Relaxed structures: Zn2TiO4

In Zn2TiO4, one Ti atom in 4 was replaced by Zr, Sb or Bi. All runs used one cell of 28 atoms, in which the atoms and the lattice relaxed.

Zr substituting for Ti in Zn2TiO4 (P4322), 1 in 4, relaxed in r2SCAN (VASP):
28
Lattice="6.0588 0 0 0 6.0612 0.0232 0 0.0323 8.458" pbc="T T T"
O 1.611 2.889 0.049
Zn 4.505 4.543 1.052
O 2.968 1.549 1.94
Zn 1.466 0.008 2.114
O 0.07 1.52 2.093
Zr 1.441 3.039 2.126
O 0.07 4.557 2.159
O 2.968 4.529 2.312
Zn 4.505 1.534 3.2
O 1.611 3.188 4.203
Ti 3.038 4.664 4.297
Zn 6.056 4.654 4.267
O 4.454 5.946 4.305
O 1.619 5.953 4.277
O 4.443 3.148 4.391
Zn 1.54 1.562 5.329
O 3.15 4.48 6.232
Zn 4.614 0.024 6.343
O 5.913 1.634 6.353
Ti 4.629 3.055 6.355
O 5.913 4.475 6.357
O 3.15 1.63 6.478
Zn 1.54 4.548 7.382
O 4.443 2.961 8.319
O 1.619 0.157 8.433
O 4.454 0.163 8.406
Ti 3.038 1.446 8.413
Zn 6.056 1.456 8.443

Zr substituting for Ti in Zn2TiO4 (P4322), 1 in 4, relaxed in PBEsol (VASP):
28
Lattice="6.0488 0 0 0 6.0466 0.0234 0 0.0326 8.432" pbc="T T T"
O 1.615 2.886 0.047
Zn 4.502 4.531 1.049
O 2.971 1.548 1.932
Zn 1.467 0.008 2.108
O 0.073 1.52 2.09
Zr 1.455 3.031 2.12
O 0.073 4.543 2.149
O 2.971 4.515 2.307
Zn 4.502 1.532 3.19
O 1.615 3.177 4.192
Zn 6.037 4.627 4.243
Ti 3.028 4.655 4.291
O 1.613 5.936 4.266
O 4.445 5.932 4.29
O 4.428 3.136 4.379
Zn 1.535 1.555 5.314
O 3.142 4.465 6.216
Zn 4.607 0.024 6.324
O 5.904 1.633 6.335
Ti 4.621 3.048 6.336
O 5.904 4.463 6.336
O 3.142 1.63 6.456
Zn 1.535 4.541 7.358
O 4.428 2.96 8.293
O 1.613 0.16 8.405
O 4.445 0.163 8.381
Ti 3.028 1.441 8.381
Zn 6.037 1.469 8.428

Sb substituting for Ti in Zn2TiO4 (P4322), 1 in 4, spin-polarized, relaxed in r2SCAN (VASP):
28
Lattice="6.02 0 0 0 6.0703 0.0495 0 0.0692 8.4747" pbc="T T T"
O 1.605 0.148 0.031
O 4.445 0.121 0.004
O 1.567 2.945 0.157
Zn 4.5 4.498 1.069
O 2.903 1.621 2.012
Zn 1.471 0.017 2.119
O 0.132 1.613 2.106
Sb 1.503 3.052 2.143
O 0.132 4.492 2.181
O 2.903 4.484 2.275
Zn 4.5 1.607 3.218
O 1.567 3.16 4.13
Zn 0.026 4.654 4.322
O 1.605 5.957 4.255
O 4.445 5.984 4.282
O 4.398 3.175 4.382
Ti 3.081 4.69 4.377
Zn 1.479 1.525 5.29
O 3.057 4.521 6.283
Zn 4.601 0.052 6.356
O 5.87 1.645 6.383
Ti 4.557 3.087 6.381
O 5.87 4.529 6.379
O 3.057 1.653 6.478
Zn 1.479 4.649 7.472
Zn 0.026 1.52 8.439
Ti 3.081 1.484 8.384
O 4.398 2.999 8.38

Sb substituting for Ti in Zn2TiO4 (P4322), 1 in 4, spin-polarized, relaxed in PBEsol (VASP):
28
Lattice="6.0144 0 0 0 6.0653 0.0477 0 0.0667 8.468" pbc="T T T"
O 1.61 0.144 0.013
O 1.564 2.928 0.135
Zn 4.497 4.497 1.063
O 2.916 1.606 1.999
Zn 1.49 0.017 2.117
O 0.124 1.591 2.099
Sb 1.501 3.049 2.141
O 0.124 4.508 2.182
O 2.916 4.493 2.282
Zn 4.497 1.602 3.219
O 1.564 3.17 4.147
Zn 0.02 4.656 4.312
O 1.61 5.955 4.269
O 4.44 5.978 4.29
O 4.383 3.164 4.397
Ti 3.071 4.689 4.383
Zn 1.483 1.534 5.288
O 3.058 4.505 6.275
Zn 4.586 0.05 6.351
O 5.857 1.649 6.371
Ti 4.566 3.083 6.375
O 5.857 4.516 6.379
O 3.058 1.661 6.475
Zn 1.483 4.631 7.462
Zn 0.02 1.509 8.438
Ti 3.071 1.476 8.367
O 4.383 3.001 8.353
O 4.44 0.187 8.459

Bi substituting for Ti in Zn2TiO4 (P4322), 1 in 4, relaxed in r2SCAN (VASP):
28
Lattice="6.079 0 0 0 6.1043 0.0516 0 0.0718 8.5298" pbc="T T T"
Zn 4.519 4.57 1.057
O 3.027 1.485 1.938
Zn 1.504 0.018 2.132
O 0.023 1.447 2.081
Bi 1.457 3.07 2.158
O 0.023 4.693 2.236
O 3.027 4.655 2.379
Zn 4.519 1.57 3.259
Zn 6.073 4.741 4.339
O 1.584 3.302 4.356
Ti 3.049 4.761 4.4
O 4.479 6.028 4.408
O 1.642 6.054 4.366
O 4.434 3.194 4.453
Zn 1.539 1.619 5.401
O 3.17 4.545 6.313
Zn 4.652 0.054 6.397
O 5.924 1.681 6.417
Ti 4.647 3.106 6.423
O 5.924 4.531 6.43
O 3.17 1.667 6.533
Zn 1.539 4.593 7.445
O 4.479 0.185 8.438
Ti 3.049 1.451 8.446
O 4.434 3.018 8.393
O 1.642 0.158 8.48
Zn 6.073 1.471 8.507
O 1.584 2.91 8.49

Bi substituting for Ti in Zn2TiO4 (P4322), 1 in 4, relaxed in PBEsol (VASP):
28
Lattice="6.068 0 0 0 6.0952 0.0556 0 0.0774 8.5067" pbc="T T T"
Zn 4.516 4.554 1.056
O 3.029 1.481 1.93
Zn 1.505 0.019 2.127
O 0.024 1.446 2.073
Bi 1.465 3.067 2.154
O 0.024 4.688 2.235
O 3.029 4.653 2.379
Zn 4.516 1.58 3.253
Zn 6.054 4.723 4.33
O 4.417 3.188 4.445
O 1.582 3.301 4.352
Ti 3.04 4.764 4.398
O 1.638 6.047 4.364
O 4.471 6.024 4.399
Zn 1.538 1.617 5.386
O 3.163 4.539 6.301
Zn 4.644 0.058 6.38
O 5.913 1.685 6.398
Ti 4.637 3.106 6.408
O 5.913 4.527 6.418
O 3.163 1.673 6.514
Zn 1.538 4.594 7.43
O 4.471 0.187 8.417
Ti 3.04 1.448 8.418
O 4.417 3.023 8.37
O 1.638 0.164 8.451
Zn 6.054 1.488 8.486
O 1.582 2.91 8.463
